Relaxed structures: TiAl4

One point defect at a time was put into TiAl4: Al-on-Ti antisite; H interstitial. The perfect cell has 35 atoms. Its lattice was held, and the atoms relaxed.

A neutral Al-on-Ti antisite in TiAl4 (Immm), 35-atom cell, relaxed in PBE (GPAW):
{"group": "C2/m", "cell": {"a": 9.814, "b": 14.048, "c": 8.368, "beta": 92.44}, "sites": [["Al", "2c", 0, 0, 0.5], ["Al", "4h", 0, 0.2015, 0.5], ["Al", "4h", 0, 0.4036, 0.5], ["Al", "8j", 0.0683, 0.099, 0.7859], ["Al", "8j", 0.0714, 0.3024, 0.7853], ["Al", "8j", 0.1408, 0.4028, 0.0723], ["Al", "8j", 0.1446, 0.198, 0.0725], ["Al", "8j", 0.2162, 0.098, 0.3539], ["Al", "8j", 0.2189, 0.3022, 0.3592], ["Ti", "4i", 0.072, 0.5, 0.7846], ["Ti", "4i", 0.1434, 0, 0.0617], ["Ti", "4i", 0.2177, 0.5, 0.3566]]}

A neutral H interstitial in TiAl4 (Immm), 35-atom cell, relaxed in PBE (GPAW):
36
Lattice="3.0011 7.8119 0 -4.5016 1.953 7.0239 4.5016 -1.953 7.0239" pbc="T T T"
Al 2.956 7.797 1.365
Al 1.472 1.928 2.771
Al 1.447 5.843 2.776
Al -0.04 3.882 4.247
Al 2.956 3.879 4.246
Al -0.063 7.799 4.239
Al 2.975 7.806 4.243
Al 2.966 -0.021 4.252
Al 1.459 5.891 5.616
Al -1.559 1.911 5.651
Al 1.461 1.933 5.654
Al 4.481 1.902 5.65
Al -1.54 5.848 5.653
Al 4.451 5.845 5.657
Ti 2.942 -0.02 7.024
Ti 3.051 3.838 7.024
Ti -3.024 3.877 7.024
Ti -0.126 3.855 7.024
Ti 5.953 3.885 7.024
H 1.468 4.643 7.024
Ti -0.046 7.785 7.024
Ti 2.96 7.796 7.024
Al -1.559 1.911 8.397
Al 1.461 1.933 8.394
Al 4.481 1.902 8.397
Al -1.54 5.848 8.395
Al 4.451 5.845 8.391
Al 1.459 5.891 8.432
Al 2.966 -0.021 9.796
Al -0.04 3.882 9.801
Al 2.956 3.879 9.802
Al -0.063 7.799 9.808
Al 2.975 7.806 9.804
Al 1.472 1.928 11.277
Al 1.447 5.843 11.272
Al 2.956 7.797 12.682
